Relaxed structures: ScGaO3

Biaxial strain was applied to ScGaO3 in the (010) plane. Positive strain is tensile. Indices refer to the conventional cell of the ordered crystal (C2/m). The atoms and the rest of the lattice relaxed, so that the only stress is the imposed one.

ScGaO3 (C2/m), -2.4% biaxial strain in the (010) plane, relaxed in PBE (VASP):
{"group": "C2/m", "cell": {"a": 12.664, "b": 3.248, "c": 5.868, "beta": 102.39}, "sites": [["Ga", "4i", 0.0881, 0, 0.7878], ["O", "4i", 0.011, 0.5, 0.7473], ["O", "4i", 0.1604, 0, 0.0948], ["O", "4i", 0.1712, 0, 0.5623], ["Sc", "4i", 0.1568, 0.5, 0.3066]]}

ScGaO3 (C2/m), -1.2% biaxial strain in the (010) plane, relaxed in PBE (VASP):
{"group": "C2/m", "cell": {"a": 12.82, "b": 3.222, "c": 5.941, "beta": 102.39}, "sites": [["Ga", "4i", 0.0891, 0, 0.7892], ["O", "4i", 0.011, 0.5, 0.746], ["O", "4i", 0.1586, 0, 0.0956], ["O", "4i", 0.1721, 0, 0.5657], ["Sc", "4i", 0.1559, 0.5, 0.3091]]}

ScGaO3 (C2/m), +1.2% biaxial strain in the (010) plane, relaxed in PBE (VASP):
{"group": "C2/m", "cell": {"a": 13.131, "b": 3.177, "c": 6.085, "beta": 102.39}, "sites": [["Ga", "4i", 0.0905, 0, 0.791], ["O", "4i", 0.011, 0.5, 0.7439], ["O", "4i", 0.1551, 0, 0.0964], ["O", "4i", 0.1734, 0, 0.5709], ["Sc", "4i", 0.1546, 0.5, 0.3124]]}

ScGaO3 (C2/m), +2.4% biaxial strain in the (010) plane, relaxed in PBE (VASP):
{"group": "C2/m", "cell": {"a": 13.287, "b": 3.157, "c": 6.157, "beta": 102.39}, "sites": [["Ga", "4i", 0.091, 0, 0.7917], ["O", "4i", 0.0111, 0.5, 0.7431], ["O", "4i", 0.1535, 0, 0.0967], ["O", "4i", 0.1738, 0, 0.5727], ["Sc", "4i", 0.154, 0.5, 0.3135]]}

ScGaO3 (C2/m), +2.4% biaxial strain in the (010) plane, other dimensions held, relaxed in PBE (VASP):
{"group": "C2/m", "cell": {"a": 13.287, "b": 3.198, "c": 6.157, "beta": 102.39}, "sites": [["Ga", "4i", 0.0908, 0, 0.7922], ["O", "4i", 0.0119, 0.5, 0.7436], ["O", "4i", 0.1525, 0, 0.0983], ["O", "4i", 0.1737, 0, 0.5728], ["Sc", "4i", 0.1535, 0.5, 0.3138]]}
